Computed properties of Mg2BeHg9S6Te6 (Cm)

Mg2BeHg9S6Te6 was derived from BeCd3S2Te2 (R3m; itself made from BeZn3S4 by substitution) by replacing Cd by Hg, then replacing 66.7% of the Be by Mg in an ordered pattern.

The geometry is from r2SCAN (500 eV cutoff) under symmetry constraints. Values from the hybrid HSE06 and PBEsol follow a separate relaxation.

Computing times, on virtual CPUs of a shared AMD EPYC server
Method | k-points | One run
r2SCAN | 3×3×2 | 3.2 min on 4 CPUs
PBEsol | 3×3×2 | 3.3 min on 2 CPUs
HSE06 | 2×2×1 | 2.7 min on 2 CPUs
HSE12+SOC | 2×2×1 | 6.4 min on 16 CPUs
One run is the wall time to compute the 24-atom cell from scratch, at fixed geometry with those k-points, plus any analysis of its bands, orbitals and charges, which differs between methods. Semilocal runs correct the energies, forces and stresses of HSE06 and HSE12+SOC for a coarse k-mesh, and a single run's time leaves them out.

Spin-orbit coupling is left out of the properties listed below, though the crystal holds Hg and Te. The formation energy's elemental references include the S8 molecule. The HSE06 k-mesh is coarse, which can put its gap about 0.1 eV off. A review of the runs doubts the band gap from HSE06 and HSE12+SOC, as the k-mesh, or the interpolation on it, may be too coarse. A review of the runs doubts the band gap from HSE06, as the run may have ended in a false, metastable or unconverged electronic or spin state.

Monoclinic, Cm (No. 8), with a = 7.561 Å, b = 13.081 Å, c = 14.327 Å, β = 100.1°
Mg 4b (0.087, 0.1663, 0.7612)
Be 2a (0.587, 0, 0.7622)
S 4b (0.149, 0.3309, 0.4428), 2a (0.144, 0, 0.4428), 4b (0.144, 0.1664, 0.9322), 2a (0.636, 0, 0.9104)
Hg 4b (0.322, 0.3367, 0.9780), 2a (0.333, 0, 0.9807), 4b (0.089, 0.3316, 0.2639), 2a (0.088, 0, 0.2639), 2a (0.828, 0, 0.4990), 4b (0.335, 0.1645, 0.5001)
Te 4b (0.392, 0.3345, 0.1781), 2a (0.396, 0, 0.1807), 2a (0.871, 0, 0.6988), 4b (0.414, 0.1526, 0.6995)

At 0 K, the machine-learned potential PET-OMat-S finds no imaginary vibration at the zone centre. Its r2SCAN energy of mixing from BeHg3S2Te2 and MgHg3S2Te2 in the R3m structure is −5 meV/atom.

Property | Method and value
Band gap (eV) | r2SCAN gives 0.00, HSE06 gives 0.18, PBEsol gives 0.00
Formation energy (eV/atom) | r2SCAN gives −0.381, HSE06 gives −0.404, PBEsol gives −0.305
Volume per atom (Å³) | r2SCAN gives 29.07, HSE06 gives 28.96, PBEsol gives 28.31

It has no band gap in r2SCAN.